Relaxed structures: Mn3Al9Si

In Mn3Al9Si, one Al atom in 18 (13-fold site) was replaced by Cd or Pb. All runs used one cell of 26 atoms, in which the atoms and the lattice relaxed.

Mn3Al9Si (P63/mmc), spin-polarized, relaxed in vdW-DF2 (VASP) (doubtful):
{"group": "P6_3/mmc", "cell": {"a": 7.573, "c": 7.749}, "sites": [["Al", "6h", 0.0836, 0.5418, 0.25], ["Al", "12k", 0.201, 0.402, 0.5642], ["Mn", "6h", 0.1203, 0.2407, 0.25], ["Si", "2a", 0, 0, 0]]}

Cd substituting for Al (13-fold site) in Mn3Al9Si (P63/mmc), 1 in 18, spin-polarized, relaxed in r2SCAN (our DFT code):
26
Lattice="7.4887 0 0 -3.7443 6.4873 -0.0043 0 -0.0049 7.7582" pbc="T T T"
Al 2.279 1.289 0.474
Al 5.21 1.289 0.474
Al 3.744 3.864 0.48
Mn 0 1.48 1.895
Al -1.402 3.512 1.904
Al 1.402 3.512 1.904
Mn -2.439 5.725 1.931
Mn 2.439 5.725 1.931
Al 0 5.924 1.941
Al 2.277 1.317 3.397
Al 5.212 1.317 3.397
Al 3.744 3.854 3.4
Si 0 0.008 3.873
Al -1.509 5.213 4.342
Al 1.509 5.213 4.342
Cd 0 2.829 4.393
Al 3.744 0.538 5.811
Mn 1.319 0.711 5.826
Mn 6.17 0.711 5.826
Mn 3.744 4.969 5.819
Al 2.379 2.94 5.863
Al 5.109 2.94 5.863
Al 0 2.594 7.289
Al -1.466 5.161 7.278
Al 1.466 5.161 7.278
Si 3.744 6.469 7.748

Cd substituting for Al (13-fold site) in Mn3Al9Si (P63/mmc), 1 in 18, spin-polarized, relaxed in PBEsol (our DFT code) (doubtful):
26
Lattice="7.4519 0 0 -3.726 6.445 -0.0087 0 -0.0102 7.6442" pbc="T T T"
Al 2.241 1.27 0.494
Al 5.211 1.27 0.494
Al 3.726 3.871 0.492
Mn 0 1.482 1.859
Al -1.387 3.493 1.869
Al 1.387 3.493 1.869
Mn -2.417 5.685 1.907
Mn 2.417 5.685 1.907
Al 0 5.886 1.908
Al 2.228 1.29 3.324
Al 5.224 1.29 3.324
Al 3.726 3.87 3.317
Si 0 0.014 3.855
Cd 0 2.795 4.34
Al -1.538 5.179 4.297
Al 1.538 5.179 4.297
Al 3.726 0.523 5.733
Mn 1.359 0.722 5.742
Mn 6.092 0.722 5.742
Mn 3.726 4.874 5.718
Al 2.362 2.914 5.77
Al 5.09 2.914 5.77
Al -1.504 5.14 7.15
Al 1.504 5.14 7.15
Al 0 2.53 7.157
Si 3.726 6.419 7.598

Cd substituting for Al (13-fold site) in Mn3Al9Si (P63/mmc), 1 in 18, spin-polarized, relaxed in vdW-DF2 (VASP) (doubtful):
26
Lattice="7.6081 0 0 -3.804 6.5847 -0.0121 0 -0.0143 7.8276" pbc="T T T"
Al 2.302 1.292 0.501
Al 5.306 1.292 0.501
Al 3.804 3.951 0.51
Mn 0 1.543 1.895
Al -1.432 3.557 1.877
Al 1.432 3.557 1.877
Al 0 6.017 1.934
Mn -2.427 5.793 1.953
Mn 2.427 5.793 1.953
Al 2.287 1.317 3.405
Al 5.321 1.317 3.405
Al 3.804 3.951 3.395
Si 0 0.017 3.916
Cd 0 2.923 4.441
Al -1.591 5.302 4.401
Al 1.591 5.302 4.401
Mn 3.804 4.96 5.849
Al 3.804 0.512 5.895
Mn 1.394 0.734 5.872
Mn 6.214 0.734 5.872
Al 2.415 2.97 5.954
Al 5.193 2.97 5.954
Al 0 2.587 7.33
Al -1.518 5.236 7.31
Al 1.518 5.236 7.31
Si 3.804 6.547 7.804

Cd substituting for Al (13-fold site) in Mn3Al9Si (P63/mmc), 1 in 18, spin-polarized, relaxed in r2SCAN+rVV10 (our DFT code):
26
Lattice="7.4764 0 0 -3.7382 6.4796 -0.004 0 -0.0046 7.7434" pbc="T T T"
Al 2.275 1.288 0.476
Al 5.201 1.288 0.476
Al 3.738 3.861 0.479
Mn 0 1.479 1.892
Al -1.399 3.508 1.902
Al 1.399 3.508 1.902
Mn -2.436 5.718 1.928
Mn 2.436 5.718 1.928
Al 0 5.916 1.939
Al 2.274 1.314 3.388
Al 5.203 1.314 3.388
Al 3.738 3.851 3.392
Si 0 0.009 3.865
Al -1.504 5.206 4.335
Al 1.504 5.206 4.335
Cd 0 2.821 4.385
Al 3.738 0.54 5.798
Mn 1.316 0.71 5.815
Mn 6.16 0.71 5.815
Mn 3.738 4.965 5.808
Al 2.375 2.938 5.85
Al 5.102 2.938 5.85
Al 0 2.593 7.274
Al -1.462 5.156 7.264
Al 1.462 5.156 7.264
Si 3.738 6.463 7.735

Pb substituting for Al (13-fold site) in Mn3Al9Si (P63/mmc), 1 in 18, spin-polarized, relaxed in r2SCAN (our DFT code):
26
Lattice="7.5674 0 0 -3.7837 6.5157 -0.0149 0 -0.0176 7.764" pbc="T T T"
Al 2.307 1.272 0.476
Al 5.261 1.272 0.476
Al 3.784 3.897 0.475
Al -1.464 3.508 1.825
Al 1.464 3.508 1.825
Mn 0 1.492 1.917
Mn -2.46 5.741 1.924
Mn 2.46 5.741 1.924
Al 0 5.92 1.931
Al 2.334 1.298 3.367
Al 5.233 1.298 3.367
Al 3.784 3.844 3.398
Si 3.784 6.489 3.849
Al -1.596 5.275 4.34
Al 1.596 5.275 4.34
Pb 0 2.881 4.382
Al 3.784 0.507 5.801
Mn 1.336 0.726 5.835
Mn 6.231 0.726 5.835
Mn 3.784 4.991 5.816
Al 2.427 2.949 5.931
Al 5.14 2.949 5.931
Al -1.484 5.175 7.268
Al 1.484 5.175 7.268
Al 0 2.589 7.355
Si 3.784 6.487 7.748

Pb substituting for Al (13-fold site) in Mn3Al9Si (P63/mmc), 1 in 18, spin-polarized, relaxed in PBEsol (our DFT code) (doubtful):
26
Lattice="7.5242 0 0 -3.7621 6.4913 0.0005 0 0.0006 7.6562" pbc="T T T"
Al 2.262 1.253 0.494
Al 5.262 1.253 0.494
Al 3.762 3.92 0.501
Al -1.44 3.507 1.808
Al 1.44 3.507 1.808
Mn 0 1.526 1.892
Mn -2.417 5.712 1.916
Mn 2.417 5.712 1.916
Al 0 5.892 1.929
Al 2.29 1.277 3.309
Al 5.234 1.277 3.309
Al 3.762 3.882 3.34
Si 3.762 6.48 3.812
Pb 0 2.853 4.34
Al -1.606 5.262 4.322
Al 1.606 5.262 4.322
Al 3.762 0.522 5.71
Mn 3.762 4.935 5.744
Mn 1.346 0.763 5.75
Mn 6.178 0.763 5.75
Al 2.417 2.948 5.851
Al 5.108 2.948 5.851
Al 0 2.566 7.239
Al -1.51 5.193 7.154
Al 1.51 5.193 7.154
Si 3.762 6.478 7.649

Pb substituting for Al (13-fold site) in Mn3Al9Si (P63/mmc), 1 in 18, spin-polarized, relaxed in vdW-DF2 (VASP) (doubtful):
26
Lattice="7.6939 0 0 -3.8469 6.6217 0.0031 0 0.0038 7.8736" pbc="T T T"
Al 2.323 1.266 0.508
Al 5.371 1.266 0.508
Al 3.847 4 0.521
Al -1.497 3.563 1.827
Al 1.497 3.563 1.827
Mn 0 1.571 1.929
Mn -2.45 5.818 1.974
Mn 2.45 5.818 1.974
Al 0 6.015 1.988
Al 2.36 1.308 3.4
Al 5.333 1.308 3.4
Al 3.847 3.963 3.439
Si 0 0.017 3.916
Al -1.691 5.395 4.448
Al 1.691 5.395 4.448
Pb 0 2.986 4.458
Al 3.847 0.506 5.866
Mn 1.407 0.78 5.922
Mn 6.287 0.78 5.922
Mn 3.847 5.005 5.917
Al 2.475 3 6.058
Al 5.219 3 6.058
Al 0 2.62 7.448
Al -1.541 5.292 7.358
Al 1.541 5.292 7.358
Si 3.847 6.606 7.862

Pb substituting for Al (13-fold site) in Mn3Al9Si (P63/mmc), 1 in 18, spin-polarized, relaxed in r2SCAN+rVV10 (our DFT code):
26
Lattice="7.5533 0 0 -3.7766 6.5063 -0.0124 0 -0.0146 7.7463" pbc="T T T"
Al 2.303 1.271 0.476
Al 5.25 1.271 0.476
Al 3.777 3.89 0.476
Al -1.46 3.504 1.824
Al 1.46 3.504 1.824
Mn 0 1.49 1.915
Mn -2.455 5.732 1.922
Mn 2.455 5.732 1.922
Al 0 5.911 1.929
Al 2.331 1.297 3.358
Al 5.223 1.297 3.358
Al 3.777 3.84 3.391
Si 3.777 6.48 3.843
Al -1.588 5.268 4.334
Al 1.588 5.268 4.334
Pb 0 2.873 4.375
Al 3.777 0.511 5.787
Mn 1.333 0.729 5.821
Mn 6.22 0.729 5.821
Mn 3.777 4.987 5.804
Al 2.422 2.948 5.917
Al 5.131 2.948 5.917
Al 0 2.589 7.339
Al -1.481 5.17 7.253
Al 1.481 5.17 7.253
Si 3.777 6.481 7.732
